Crystal record: TiPtSi (P-62m)

This crystal was derived from TiCoSi (P-62m) by replacing Co by Pt.

Our DFT code relaxed the cell in r2SCAN, with our DFT code's soft PAW datasets, plane waves to 500 eV, Gaussian smearing of 0.1 eV. A copy was also relaxed with PBEsol (our DFT code) and the machine-learned potential PET-OMat-S.

Computing times, on virtual CPUs of a shared AMD EPYC server
Method | k-points | One run
r2SCAN (our DFT code) | 6×6×9 | 44 s on 1 CPU
PBEsol (our DFT code) | 6×6×9 | 35 s on 1 CPU
M11-L (VASP) | 6×6×9 | not given
r2SCAN+rVV10 (VASP) | 6×6×9 | not given
HSE06 (VASP) | 6×6×10 | not given
PET-OMat-S | n/a | under 1 s on 1 CPU
One run is the wall time to compute the 9-atom cell from scratch, at fixed geometry with those k-points, plus any analysis of its bands, orbitals and charges, which differs between methods. HSE06 (VASP) takes its exact exchange from every second k-point along each axis.

data_TiPtSi
_symmetry_space_group_name_H-M 'P-62m'
_symmetry_Int_Tables_number 189
_cell_length_a 6.381
_cell_length_b 6.381
_cell_length_c 3.779
_cell_angle_alpha 90
_cell_angle_beta 90
_cell_angle_gamma 120
loop_
_atom_site_label
_atom_site_fract_x
_atom_site_fract_y
_atom_site_fract_z
Si1 0 0 0
Si2 0.3333 0.6667 0.5
Ti1 0 0.4149 0
Pt1 0 0.7395 0.5

Property | Method and value
Formation energy (eV/atom) | r2SCAN gives −1.029, PBEsol gives −1.033, PET-OMat-S gives −0.946
Volume per atom (Å³) | r2SCAN gives 14.81, PBEsol gives 14.60, PET-OMat-S gives 15.05
Bulk modulus (GPa) | PBEsol gives 205, PET-OMat-S gives 183
Shear modulus (GPa) | PBEsol gives 101, PET-OMat-S gives 78
Debye temperature from elasticity (K) | PBEsol gives 425, PET-OMat-S gives 377
Highest TO phonon at Γ (cm⁻¹) | PBEsol gives 410, PET-OMat-S gives 398

It has no band gap in r2SCAN. It has none in HSE06 either.

A sample of this composition has been made, with a cell that fits Pnma (Ackerbauer, 2009).

At 0 K, PBEsol finds no imaginary vibration at the zone centre.